Relaxed structures: PtSi

A uniaxial stress strained PtSi along [100]. Positive strain is tensile. The atoms and the rest of the lattice relaxed, so that the only stress is the imposed one.

PtSi (Pnma), +0.5% uniaxial strain along [100], relaxed in PBEsol (VASP):
{"group": "Pnma", "cell": {"a": 5.613, "b": 3.601, "c": 5.906}, "sites": [["Pt", "4c", 0.0025, 0.75, 0.192], ["Si", "4c", 0.1776, 0.25, 0.4161]]}

PtSi (Pnma), +1% uniaxial strain along [100], relaxed in PBEsol (VASP):
{"group": "Pnma", "cell": {"a": 5.641, "b": 3.594, "c": 5.899}, "sites": [["Pt", "4c", 0.0028, 0.75, 0.1922], ["Si", "4c", 0.1779, 0.25, 0.4164]]}

PtSi (Pnma), +1.5% uniaxial strain along [100], relaxed in PBEsol (VASP):
{"group": "Pnma", "cell": {"a": 5.669, "b": 3.586, "c": 5.894}, "sites": [["Pt", "4c", 0.0031, 0.75, 0.1924], ["Si", "4c", 0.1781, 0.25, 0.4168]]}

PtSi (Pnma), +1.5% uniaxial strain along [100], other dimensions held, relaxed in PBEsol (VASP):
{"group": "Pnma", "cell": {"a": 5.669, "b": 3.607, "c": 5.913}, "sites": [["Pt", "4c", 0.0042, 0.75, 0.1926], ["Si", "4c", 0.1783, 0.25, 0.4163]]}
